Crystal record: SbNbSe4 (P-6m2)

This crystal was derived from SbNbS4 (P-6m2; itself made from TaS2 by substitution) by replacing S by Se.

PBE+D3(BJ): plane-wave DFT (VASP), gave the structure

Computing times, on virtual CPUs of a shared server
Method | k-points | One run
PBE+D3(BJ) (VASP) | 13×13×3 | 2.2 min on 1 CPU
One run is the wall time to compute the 6-atom cell from scratch, at fixed geometry with those k-points, plus any analysis of its bands, orbitals and charges, which differs between methods.

The density of states is a broadened average over interpolated bands, and can be 20% or more from the value at the Fermi level itself.

The crystal is hexagonal (P-6m2). Its primitive cell in extended XYZ format, in Å:
6
Lattice="3.5245 0 0 -1.7622 3.0523 0 0 0 12.7403" pbc="T T T"
Se 0 2.035 10.835
Se 1.762 1.017 4.722
Se 1.762 1.017 8.019
Se 0 2.035 1.906
Nb 0 0 6.37
Sb 0 0 0

Method | Formation energy (eV/atom) | Volume per atom (Å³) | Density of states at E_F (states/eV per atom)
PBE+D3(BJ) | −0.380 | 22.84 | 0.72

It has no band gap in PBE+D3(BJ), and the states at the Fermi level are mainly Nb d and Se p.